Relaxed structures: TiCrIr6

In TiCrIr6, one Ir atom in 18 (site 2 of 2) was replaced by Fe, Ni or Au. All runs used one cell of 24 atoms, in which the atoms and the lattice relaxed.

TiCrIr6 (P-6m2), relaxed in r2SCAN+rVV10:
{"group": "P-6m2", "cell": {"a": 5.419, "c": 4.33}, "sites": [["Cr", "1d", "1/3", "2/3", 0.5], ["Ir", "3j", 0.0065, 0.5032, 0], ["Ir", "3k", 0.3374, 0.1687, 0.5], ["Ti", "1a", 0, 0, 0]]}

TiCrIr6 (P-6m2), relaxed in HSEsol:
{"group": "P-6m2", "cell": {"a": 5.375, "c": 4.289}, "sites": [["Cr", "1d", "1/3", "2/3", 0.5], ["Ir", "3j", 0.0068, 0.5034, 0], ["Ir", "3k", 0.3377, 0.1689, 0.5], ["Ti", "1a", 0, 0, 0]]}

Fe substituting for Ir (site 2 of 2) in TiCrIr6 (P-6m2), 1 in 18, spin-polarized, relaxed in r2SCAN:
24
Lattice="5.4255 0.0185 4.3532 -2.6968 4.7079 4.3532 -2.7273 -4.7237 4.3513" pbc="T T T"
Ti 0.02 -0.011 0.06
Ir 2.741 -0.018 4.325
Ir -1.326 2.371 4.348
Ir -1.381 -2.355 4.359
Ir -2.715 -0.035 4.357
Ti 0.009 -0.004 4.353
Ir -1.347 -3.921 6.532
Fe 1.281 -3.887 6.528
Cr -2.716 -1.58 6.528
Ir -0.004 -1.595 6.525
Cr 2.75 -1.514 6.539
Ir -1.376 0.802 6.538
Ir 1.377 0.805 6.525
Ir 4.044 0.811 6.52
Ir -2.704 3.115 6.533
Cr -0.009 3.085 6.52
Ir 2.682 3.171 6.532
Ti 0.02 -0.011 8.645
Ir 1.378 -2.355 8.683
Ir -1.377 -2.348 8.697
Ir -2.695 -0.03 8.727
Ir -1.31 2.345 8.734
Ir 1.352 2.371 8.706
Ir 1.325 0.821 10.88

Fe substituting for Ir (site 2 of 2) in TiCrIr6 (P-6m2), 1 in 18, spin-polarized, relaxed in PBEsol:
24
Lattice="5.392 0.0046 4.314 -2.692 4.6719 4.314 -2.6995 -4.6756 4.3133" pbc="T T T"
Ti -0.003 0.003 0.011
Ir -1.375 -2.327 4.32
Ti 0.004 -0.002 4.314
Ir 2.718 -0.021 4.285
Ir -1.321 2.356 4.312
Ir -1.315 -3.888 6.471
Fe 1.31 -3.873 6.47
Cr -2.701 -1.557 6.47
Ir 0.011 -1.592 6.47
Cr 2.689 -1.57 6.471
Ir -1.366 0.785 6.475
Ir 1.365 0.79 6.467
Ir 4.03 0.796 6.466
Ir -2.694 3.096 6.475
Cr 0.012 3.129 6.47
Ir 2.677 3.126 6.469
Ir -1.371 -2.321 8.621
Ir 1.371 -2.343 8.599
Ti -0.004 0.002 8.617
Ir 2.692 -0.029 8.63
Ir 1.328 2.351 8.628
Ir -2.677 -0.019 8.656
Ir -1.315 2.329 8.657
Ir 1.332 0.795 10.786

Fe substituting for Ir (site 2 of 2) in TiCrIr6 (P-6m2), 1 in 18, spin-polarized, relaxed in r2SCAN+rVV10:
24
Lattice="5.4086 0.0181 4.3397 -2.6886 4.6931 4.3397 -2.719 -4.7094 4.3384" pbc="T T T"
Ti 0.019 -0.01 0.058
Ir -1.377 -2.348 4.346
Ir -2.707 -0.036 4.345
Ti 0.008 -0.004 4.339
Ir 2.732 -0.018 4.31
Ir -1.321 2.364 4.333
Ir -1.344 -3.91 6.512
Fe 1.277 -3.876 6.508
Cr -2.708 -1.576 6.508
Ir -0.004 -1.59 6.505
Cr 2.741 -1.513 6.518
Ir -1.371 0.8 6.518
Ir 1.372 0.801 6.505
Ir 4.031 0.807 6.5
Ir -2.696 3.106 6.513
Cr -0.007 3.077 6.5
Ir 2.673 3.161 6.51
Ti 0.019 -0.01 8.621
Ir -1.374 -2.342 8.671
Ir 1.374 -2.349 8.655
Ir -2.686 -0.031 8.701
Ir -1.306 2.337 8.708
Ir 1.348 2.363 8.679
Ir 1.319 0.817 10.848

Fe substituting for Ir (site 2 of 2) in TiCrIr6 (P-6m2), 1 in 18, spin-polarized, relaxed in HSE06 (doubtful):
24
Lattice="5.4259 0.0195 4.3609 -2.696 4.7087 4.3609 -2.7321 -4.7321 4.3637" pbc="T T T"
Ti 0.029 -0.01 0.101
Ir -1.374 -2.371 4.379
Ti 0.012 -0.009 4.362
Ir 2.743 -0.016 4.369
Ir -1.327 2.367 4.376
Fe 1.291 -3.902 6.544
Cr -2.751 -1.568 6.544
Ir 0.01 -1.607 6.535
Ir -1.395 0.766 6.539
Ir 1.368 0.824 6.543
Ir 4.063 0.842 6.546
Ir -2.727 3.11 6.541
Cr -0.014 3.108 6.533
Ir -1.337 -3.94 6.553
Cr 2.725 -1.525 6.551
Ir 2.683 3.176 6.555
Ti 0.021 -0.023 8.622
Ir -1.367 -2.359 8.709
Ir 1.373 -2.359 8.722
Ir -2.7 -0.036 8.726
Ir 2.711 -0.017 8.709
Ir -1.313 2.339 8.715
Ir 1.356 2.367 8.723
Ir 1.319 0.814 10.89

Fe substituting for Ir (site 2 of 2) in TiCrIr6 (P-6m2), 1 in 18, spin-polarized, relaxed in HSEsol (doubtful):
24
Lattice="5.3875 0.0195 4.3272 -2.6769 4.6755 4.3272 -2.7121 -4.6975 4.329" pbc="T T T"
Ti 0.027 -0.009 0.093
Ir -1.367 -2.351 4.342
Ti 0.013 -0.009 4.328
Ir 2.723 -0.015 4.329
Ir -1.317 2.35 4.338
Ir -1.329 -3.91 6.5
Fe 1.285 -3.875 6.492
Cr -2.73 -1.557 6.492
Ir 0.008 -1.593 6.485
Cr 2.708 -1.511 6.5
Ir -1.381 0.766 6.491
Ir 1.36 0.813 6.492
Ir 4.033 0.831 6.492
Ir -2.702 3.089 6.491
Cr -0.015 3.084 6.483
Ir 2.665 3.154 6.501
Ir -1.36 -2.34 8.643
Ti 0.02 -0.02 8.563
Ir 2.692 -0.017 8.645
Ir 1.364 -2.341 8.65
Ir -2.68 -0.035 8.662
Ir -1.303 2.323 8.654
Ir 1.345 2.352 8.655
Ir 1.311 0.808 10.809

Ni substituting for Ir (site 2 of 2) in TiCrIr6 (P-6m2), 1 in 18, relaxed in r2SCAN:
24
Lattice="5.4106 0.0122 4.3274 -2.6947 4.6919 4.3274 -2.7162 -4.7046 4.3278" pbc="T T T"
Ti -0.004 0.002 0.006
Ir -1.384 -2.341 4.336
Ir -2.706 -0.041 4.331
Ti 0.006 -0.004 4.328
Ir 2.724 -0.015 4.299
Ir -1.318 2.364 4.324
Ir -1.33 -3.911 6.492
Ni 1.308 -3.892 6.491
Cr -2.714 -1.57 6.491
Ir 0.006 -1.598 6.491
Cr 2.706 -1.551 6.491
Ir -1.37 0.785 6.495
Ir 1.372 0.793 6.49
Ir 4.045 0.806 6.488
Ir -2.696 3.107 6.492
Cr 0.001 3.124 6.492
Ir 2.695 3.135 6.492
Ir -1.381 -2.336 8.647
Ir 1.371 -2.348 8.631
Ti -0.004 0.002 8.649
Ir -2.692 -0.026 8.679
Ir -1.32 2.34 8.684
Ir 1.334 2.366 8.655
Ir 1.348 0.802 10.818

Ni substituting for Ir (site 2 of 2) in TiCrIr6 (P-6m2), 1 in 18, relaxed in PBEsol:
24
Lattice="5.3875 0.0113 4.3112 -2.684 4.6714 4.3112 -2.704 -4.6834 4.3118" pbc="T T T"
Ir -1.377 -2.331 4.319
Ir -2.695 -0.038 4.314
Ti 0.006 -0.004 4.311
Ir 2.711 -0.014 4.285
Ti 5.382 0.015 4.315
Ir -1.315 2.353 4.308
Ir -1.326 -3.895 6.467
Ni 1.309 -3.879 6.467
Cr -2.701 -1.563 6.467
Ir 0.006 -1.588 6.467
Cr 2.695 -1.546 6.466
Ir -1.362 0.78 6.47
Ir 1.364 0.788 6.466
Ir 4.031 0.8 6.464
Ir -2.685 3.096 6.468
Cr 0.002 3.11 6.468
Ir 2.685 3.123 6.467
Ir -1.374 -2.326 8.616
Ir 1.363 -2.337 8.601
Ir -2.682 -0.024 8.645
Ti -0.006 0.003 8.619
Ir -1.317 2.33 8.649
Ir 1.328 2.355 8.623
Ir 1.341 0.796 10.778

Ni substituting for Ir (site 2 of 2) in TiCrIr6 (P-6m2), 1 in 18, relaxed in r2SCAN+rVV10:
24
Lattice="5.395 0.0124 4.3167 -2.6868 4.6784 4.3167 -2.7082 -4.6907 4.3166" pbc="T T T"
Ir -1.379 -2.334 4.325
Ir -2.699 -0.04 4.32
Ti 0.006 -0.003 4.317
Ir 2.716 -0.015 4.288
Ti 5.391 0.015 4.322
Ir -1.315 2.357 4.313
Ir -1.326 -3.9 6.475
Ni 1.306 -3.881 6.475
Cr -2.706 -1.565 6.475
Ir 0.006 -1.593 6.475
Cr 2.698 -1.547 6.475
Ir -1.366 0.783 6.479
Ir 1.367 0.79 6.474
Ir 4.034 0.804 6.471
Ir -2.688 3.099 6.476
Cr 0.002 3.116 6.475
Ir 2.687 3.128 6.475
Ir -1.377 -2.329 8.625
Ir 1.367 -2.341 8.61
Ti -0.005 0.002 8.628
Ir 1.331 2.359 8.633
Ir -2.684 -0.025 8.657
Ir -1.316 2.333 8.662
Ir 1.343 0.8 10.791

Ni substituting for Ir (site 2 of 2) in TiCrIr6 (P-6m2), 1 in 18, relaxed in HSE06:
24
Lattice="5.3845 0.0151 4.3014 -2.6792 4.6706 4.3014 -2.7051 -4.6854 4.3011" pbc="T T T"
Ti -0.002 0.002 0.007
Ir -1.376 -2.332 4.312
Ir 1.37 -2.339 4.33
Ir -2.691 -0.043 4.304
Ti 0.007 -0.004 4.301
Ir 2.71 -0.017 4.273
Ir -1.308 2.352 4.298
Ir -4.034 0.789 6.45
Ir 4.026 0.807 6.447
Ir -1.326 -3.896 6.451
Ni 1.29 -3.868 6.452
Cr -2.708 -1.56 6.452
Ir 0.006 -1.589 6.453
Cr 2.688 -1.543 6.452
Ir -1.365 0.781 6.457
Ir 1.364 0.792 6.452
Ir -2.683 3.093 6.452
Cr 0.002 3.115 6.452
Ir 2.684 3.115 6.454
Ir -1.373 -2.328 8.592
Ir 1.367 -2.335 8.58
Ir -2.679 -0.031 8.625
Ti -0.002 0.001 8.596
Ir 1.33 2.356 8.603

Ni substituting for Ir (site 2 of 2) in TiCrIr6 (P-6m2), 1 in 18, relaxed in HSEsol:
24
Lattice="5.3502 0.0143 4.2746 -2.6627 4.6406 4.2746 -2.6883 -4.6563 4.2756" pbc="T T T"
Ti -0.003 0.002 0.005
Ir 2.693 -0.016 4.247
Ir -1.368 -2.317 4.286
Ir -2.675 -0.043 4.279
Ti 0.007 -0.004 4.275
Ir -1.3 2.337 4.271
Ir -1.318 -3.872 6.412
Ni 1.284 -3.846 6.413
Cr -2.689 -1.552 6.413
Ir 0.006 -1.58 6.413
Cr 2.671 -1.535 6.412
Ir -1.356 0.775 6.417
Ir 1.355 0.785 6.412
Ir 4.001 0.8 6.407
Ir -2.666 3.074 6.412
Cr 0.001 3.093 6.412
Ir 2.666 3.097 6.413
Ir -1.366 -2.314 8.54
Ir 1.357 -2.322 8.527
Ti -0.004 0.001 8.545
Ir 1.321 2.34 8.55
Ir -2.662 -0.031 8.573
Ir -1.302 2.315 8.578
Ir 1.338 0.796 10.686

Au substituting for Ir (site 2 of 2) in TiCrIr6 (P-6m2), 1 in 18, relaxed in r2SCAN:
24
Lattice="5.441 0.0107 4.3555 -2.7112 4.7174 4.3555 -2.7306 -4.7296 4.3565" pbc="T T T"
Ti 0.021 -0.014 0.045
Ir -1.392 -2.353 4.359
Ir -2.714 -0.039 4.354
Ti 0.005 -0.003 4.356
Ir 2.706 -0.024 4.38
Ir -1.324 2.369 4.358
Ir -1.374 -3.926 6.536
Cr -2.733 -1.576 6.534
Ir -0.019 -1.578 6.532
Cr 2.737 -1.516 6.537
Ir -4.04 0.791 6.522
Ir -1.376 0.793 6.531
Ir 1.377 0.804 6.543
Ir 4.066 0.805 6.536
Ir -2.72 3.122 6.524
Cr -0.03 3.104 6.53
Ir 2.736 3.113 6.545
Ir -1.39 -2.349 8.709
Ir 1.377 -2.33 8.734
Ir -2.736 -0.041 8.689
Ti 0.022 -0.012 8.667
Ir -1.338 2.385 8.687
Ir 1.333 2.382 8.711
Au -1.355 0.781 10.89

Au substituting for Ir (site 2 of 2) in TiCrIr6 (P-6m2), 1 in 18, relaxed in PBEsol:
24
Lattice="5.4171 0.0096 4.3379 -2.7003 4.6961 4.3379 -2.7174 -4.7067 4.3387" pbc="T T T"
Ti 0.018 -0.012 0.041
Ir -1.384 -2.341 4.34
Ir 1.367 -2.323 4.315
Ir -2.703 -0.036 4.337
Ti 0.004 -0.003 4.338
Ir -1.321 2.358 4.34
Ir 2.695 -0.023 4.361
Ir -1.368 -3.907 6.509
Cr -2.717 -1.57 6.507
Ir -0.018 -1.569 6.506
Cr 2.727 -1.515 6.511
Ir -4.026 0.787 6.497
Ir -1.368 0.789 6.505
Ir 1.369 0.798 6.516
Ir 4.05 0.799 6.509
Ir -2.707 3.111 6.498
Cr -0.025 3.091 6.503
Ir 2.723 3.102 6.518
Ti 0.019 -0.011 8.635
Ir -1.382 -2.338 8.675
Ir 1.37 -2.321 8.698
Ir -2.724 -0.037 8.655
Ir 1.329 2.37 8.676
Au -1.349 0.778 10.845

Au substituting for Ir (site 2 of 2) in TiCrIr6 (P-6m2), 1 in 18, relaxed in r2SCAN+rVV10:
24
Lattice="5.425 0.0103 4.344 -2.7035 4.7033 4.344 -2.7222 -4.715 4.345" pbc="T T T"
Ti 0.02 -0.013 0.043
Ir -1.387 -2.345 4.347
Ir -2.706 -0.038 4.342
Ti 0.004 -0.003 4.344
Ir -1.321 2.362 4.346
Ir 2.699 -0.023 4.368
Ir -1.369 -3.914 6.519
Cr -2.724 -1.571 6.517
Ir -0.018 -1.573 6.515
Cr 2.729 -1.514 6.52
Ir -4.03 0.788 6.505
Ir -1.372 0.79 6.514
Ir 1.372 0.801 6.525
Ir 4.055 0.802 6.519
Ir -2.712 3.114 6.507
Cr -0.029 3.096 6.513
Ir 2.727 3.105 6.527
Ti 0.02 -0.012 8.646
Ir -1.385 -2.342 8.686
Ir 1.373 -2.324 8.71
Ir -2.727 -0.04 8.667
Ir -1.335 2.377 8.665
Ir 1.33 2.374 8.688
Au -1.351 0.778 10.861

Au substituting for Ir (site 2 of 2) in TiCrIr6 (P-6m2), 1 in 18, relaxed in HSE06:
24
Lattice="5.4136 0.0127 4.3295 -2.6958 4.6947 4.3295 -2.7191 -4.7097 4.3312" pbc="T T T"
Ti 0.024 -0.015 0.045
Ir -1.384 -2.343 4.335
Ir -2.699 -0.042 4.327
Ti 0.007 -0.005 4.33
Ir -1.314 2.357 4.333
Ir 2.692 -0.024 4.358
Ir -1.367 -3.91 6.498
Cr -2.731 -1.564 6.496
Ir -0.017 -1.573 6.494
Cr 2.716 -1.502 6.498
Ir -4.016 0.787 6.481
Ir -1.37 0.786 6.492
Ir 1.369 0.803 6.507
Ir 4.047 0.804 6.497
Ir -2.708 3.106 6.483
Cr -0.037 3.092 6.492
Ir 2.723 3.095 6.509
Ir -2.722 -0.045 8.636
Ti 0.024 -0.015 8.616
Ir -1.33 2.374 8.632
Ir -1.382 -2.341 8.656
Ir 1.372 -2.319 8.685
Ir 1.327 2.371 8.66
Au -1.35 0.777 10.825

Au substituting for Ir (site 2 of 2) in TiCrIr6 (P-6m2), 1 in 18, relaxed in HSEsol:
24
Lattice="5.3795 0.0121 4.303 -2.6792 4.6648 4.303 -2.7015 -4.6791 4.3045" pbc="T T T"
Ti 0.023 -0.014 0.042
Ir -1.375 -2.328 4.308
Ir -2.683 -0.041 4.301
Ti 0.006 -0.004 4.303
Ir 2.676 -0.023 4.329
Ir -1.307 2.342 4.306
Ir -3.993 0.782 6.442
Ir -2.69 3.088 6.444
Ir -1.358 -3.886 6.457
Cr -2.711 -1.555 6.456
Ir -0.016 -1.562 6.454
Cr 2.701 -1.495 6.458
Ir -1.36 0.781 6.452
Ir 1.36 0.796 6.466
Ir 4.022 0.798 6.457
Cr -0.035 3.072 6.452
Ir 2.705 3.078 6.468
Ir -1.374 -2.326 8.603
Ir 1.363 -2.305 8.63
Ir -2.704 -0.043 8.585
Ti 0.023 -0.014 8.565
Ir -1.322 2.358 8.581
Ir 1.319 2.356 8.606
Au -1.342 0.773 10.759
